VSnSe4 (P2/m)

The starting structure is that of SnSe2 (P-3m1), with half of the Sn replaced by V in one ordered arrangement.

We optimised the atoms and lattice with plane-wave PBE+D3(BJ) in VASP, keeping the symmetry.

Computing times, on virtual CPUs of a shared server
Method | k-points | One run
PBE+D3(BJ) (VASP) | 7×11×6 | 2.9 min on 8 CPUs
One run is the wall time to compute the 6-atom cell from scratch, at fixed geometry with those k-points, plus any analysis of its bands, orbitals and charges, which differs between methods.

The density of states is a broadened average over interpolated bands, and can be 20% or more from the value at the Fermi level itself. Bulk VSnSe4 was computed with parallel spins. At its relaxed geometry under PBE+D3(BJ), one antiparallel start ends about 20 meV per magnetic atom higher, and no other order was tried. The k-mesh alone can make changes of about 3% in the density of states, so its trend here is hardly resolved.

The crystal is monoclinic (P2/m). Its primitive cell in POSCAR format:
VSnSe4
1.0
-0.1744 0 -5.681
0 3.5589 0
6.6466 0 -0.0017
V Se Sn
1 4 1
Direct
0 0.5 0.5
0.2717 0.5 0.8001
0.7407 0 0.6464
0.2593 0 0.3536
0.7283 0.5 0.1999
0 0 0

Formation energy (eV/atom): PBE+D3(BJ) gives −0.446
Spin moment per atom (μB): PBE+D3(BJ) gives 0.14
Volume per atom (Å³): PBE+D3(BJ) gives 22.40
Density of states at E_F (states/eV per atom): PBE+D3(BJ) gives 0.56

It has no band gap in PBE+D3(BJ), and the states at the Fermi level are mainly V d and Se p.